Relaxed structures: MgLaCuGa

One point defect at a time was put into MgLaCuGa: Ga-on-Mg antisite; La-on-Mg antisite; Ga vacancy. The perfect cell has 32 atoms. Its lattice was held, and the atoms relaxed.

A neutral Ga-on-Mg antisite in MgLaCuGa (F-43m), 32-atom cell, relaxed in r2SCAN:
{"group": "F-43m", "cell": {"a": 13.989}, "sites": [["Cu", "16e", 0.1242, 0.1242, 0.6242], ["Cu", "16e", 0.1274, 0.1274, 0.1274], ["Ga", "4d", 0.25, 0.25, 0.75], ["Ga", "16e", 0.1243, 0.1243, 0.8757], ["Ga", "16e", 0.1266, 0.1266, 0.3734], ["La", "4a", 0, 0, 0], ["La", "4b", 0, 0, 0.5], ["La", "24g", 0.0035, 0.25, 0.75], ["Mg", "4c", 0.25, 0.25, 0.25], ["Mg", "24f", 0, 0, 0.2505]]}

A neutral Ga-on-Mg antisite in MgLaCuGa (F-43m), 32-atom cell, relaxed in PBEsol:
{"group": "F-43m", "cell": {"a": 13.832}, "sites": [["Cu", "16e", 0.125, 0.125, 0.625], ["Cu", "16e", 0.1271, 0.1271, 0.1271], ["Ga", "4d", 0.25, 0.25, 0.75], ["Ga", "16e", 0.1246, 0.1246, 0.8754], ["Ga", "16e", 0.1265, 0.1265, 0.3735], ["La", "4a", 0, 0, 0], ["La", "4b", 0, 0, 0.5], ["La", "24g", 0.0032, 0.25, 0.75], ["Mg", "4c", 0.25, 0.25, 0.25], ["Mg", "24f", 0, 0, 0.2506]]}

A neutral Ga-on-Mg antisite in MgLaCuGa (F-43m), 32-atom cell, relaxed in r2SCAN+SOC:
{"group": "F-43m", "cell": {"a": 13.988}, "sites": [["Cu", "16e", 0.1242, 0.1242, 0.6242], ["Cu", "16e", 0.1275, 0.1275, 0.1275], ["Ga", "4d", 0.25, 0.25, 0.75], ["Ga", "16e", 0.1243, 0.1243, 0.8757], ["Ga", "16e", 0.1266, 0.1266, 0.3734], ["La", "4a", 0, 0, 0], ["La", "4b", 0, 0, 0.5], ["La", "24g", 0.0035, 0.25, 0.75], ["Mg", "4c", 0.25, 0.25, 0.25], ["Mg", "24f", 0, 0, 0.2506]]}

A neutral La-on-Mg antisite in MgLaCuGa (F-43m), 32-atom cell, relaxed in r2SCAN:
{"group": "F-43m", "cell": {"a": 13.989}, "sites": [["Cu", "16e", 0.1211, 0.1211, 0.1211], ["Cu", "16e", 0.1214, 0.1214, 0.6214], ["Ga", "16e", 0.1204, 0.1204, 0.8796], ["Ga", "16e", 0.1245, 0.1245, 0.3755], ["La", "4a", 0, 0, 0], ["La", "4b", 0, 0, 0.5], ["La", "4d", 0.25, 0.25, 0.75], ["La", "24g", 0.0018, 0.25, 0.25], ["Mg", "4c", 0.25, 0.25, 0.25], ["Mg", "24f", 0, 0, 0.2489]]}

A neutral La-on-Mg antisite in MgLaCuGa (F-43m), 32-atom cell, relaxed in PBEsol:
{"group": "F-43m", "cell": {"a": 13.832}, "sites": [["Cu", "16e", 0.1217, 0.1217, 0.6217], ["Cu", "16e", 0.1218, 0.1218, 0.1218], ["Ga", "16e", 0.1207, 0.1207, 0.8793], ["Ga", "16e", 0.1246, 0.1246, 0.3754], ["La", "4a", 0, 0, 0], ["La", "4b", 0, 0, 0.5], ["La", "4d", 0.25, 0.25, 0.75], ["La", "24g", 0.0015, 0.25, 0.25], ["Mg", "4c", 0.25, 0.25, 0.25], ["Mg", "24f", 0, 0, 0.2493]]}

A neutral La-on-Mg antisite in MgLaCuGa (F-43m), 32-atom cell, relaxed in r2SCAN+SOC:
{"group": "F-43m", "cell": {"a": 13.988}, "sites": [["Cu", "16e", 0.1211, 0.1211, 0.1211], ["Cu", "16e", 0.1214, 0.1214, 0.6214], ["Ga", "16e", 0.1204, 0.1204, 0.8796], ["Ga", "16e", 0.1245, 0.1245, 0.3755], ["La", "4a", 0, 0, 0], ["La", "4b", 0, 0, 0.5], ["La", "4d", 0.25, 0.25, 0.75], ["La", "24g", 0.0019, 0.25, 0.25], ["Mg", "4c", 0.25, 0.25, 0.25], ["Mg", "24f", 0, 0, 0.2489]]}

A neutral Ga vacancy in MgLaCuGa (F-43m), 32-atom cell, relaxed in r2SCAN:
{"group": "F-43m", "cell": {"a": 13.989}, "sites": [["Cu", "4c", 0.25, 0.25, 0.25], ["Cu", "4d", 0.25, 0.25, 0.75], ["Cu", "24f", 0, 0, 0.2497], ["Ga", "4b", 0, 0, 0.5], ["Ga", "24g", 0.0028, 0.25, 0.25], ["La", "16e", 0.1211, 0.1211, 0.1211], ["La", "16e", 0.1253, 0.1253, 0.6253], ["Mg", "16e", 0.1259, 0.1259, 0.3741], ["Mg", "16e", 0.128, 0.128, 0.872]]}

A neutral Ga vacancy in MgLaCuGa (F-43m), 32-atom cell, relaxed in PBEsol:
{"group": "F-43m", "cell": {"a": 13.832}, "sites": [["Cu", "4c", 0.25, 0.25, 0.25], ["Cu", "4d", 0.25, 0.25, 0.75], ["Cu", "24f", 0, 0, 0.2513], ["Ga", "4b", 0, 0, 0.5], ["Ga", "24g", 0.0031, 0.25, 0.25], ["La", "16e", 0.1209, 0.1209, 0.1209], ["La", "16e", 0.1255, 0.1255, 0.6255], ["Mg", "16e", 0.1259, 0.1259, 0.3741], ["Mg", "16e", 0.1273, 0.1273, 0.8728]]}

A neutral Ga vacancy in MgLaCuGa (F-43m), 32-atom cell, relaxed in r2SCAN+SOC:
{"group": "F-43m", "cell": {"a": 13.988}, "sites": [["Cu", "4c", 0.25, 0.25, 0.25], ["Cu", "4d", 0.25, 0.25, 0.75], ["Cu", "24f", 0, 0, 0.2497], ["Ga", "4b", 0, 0, 0.5], ["Ga", "24g", 0.0028, 0.25, 0.25], ["La", "16e", 0.1211, 0.1211, 0.1211], ["La", "16e", 0.1254, 0.1254, 0.6254], ["Mg", "16e", 0.1259, 0.1259, 0.3741], ["Mg", "16e", 0.1279, 0.1279, 0.8721]]}
